NiSc2SnO6 (P-6m2)

This crystal was modelled from NiIn2SnO6 (P-6m2; itself made from InFeO3 by substitution) by replacing In by Sc.

How was it computed?
VASP relaxed the cell in PBEsol, with PBE PAW potentials (O, Sc_sv, Ni, Sn_d), a 520 eV cutoff, Gaussian smearing of 0.1 eV. A copy was also relaxed with the machine-learned potential CHGNet 0.3.0.

Computing times, on virtual CPUs of a shared server
Method | k-points | One run
PBEsol (VASP) | 11×11×3 | 1.7 min on 2 CPUs
r2SCAN (VASP) | 11×11×3 | 8 min on 2 CPUs
CHGNet 0.3.0 | n/a | under 1 s on 1 CPU
One run is the wall time to compute the 10-atom cell from scratch, at fixed geometry with those k-points, plus any analysis of its bands, orbitals and charges, which differs between methods.

A machine-learned potential finds that this structure, once disturbed, distorts and gains at least 31 meV per atom. The properties listed below are for a state with no moment on Ni.

What does the calculation predict?
Property | PBEsol | CHGNet 0.3.0
Formation energy (eV/atom) | −2.335 | n/a
Volume per atom (Å³) | 11.69 | 12.37

It has no band gap in PBEsol.

What is known of its stability?
At 0 K, CHGNet 0.3.0 finds almost no stiffness against one strain.

Where are the atoms?
Hexagonal, P-6m2 (No. 187), with a = 3.486 Å, c = 11.113 Å
O 1f (2/3, 1/3, 1/2), 1e (2/3, 1/3, 0), 2h (1/3, 2/3, 0.1822), 2g (0, 0, 0.3356)
Ni 1b (0, 0, 1/2)
Sc 2i (2/3, 1/3, 0.2853)
Sn 1c (1/3, 2/3, 0)

Sc has 7 O at 2.09 to 2.39 Å; Ni has 5 O at 1.83 to 2.01 Å; Sn has 5 O at 2.01 to 2.02 Å.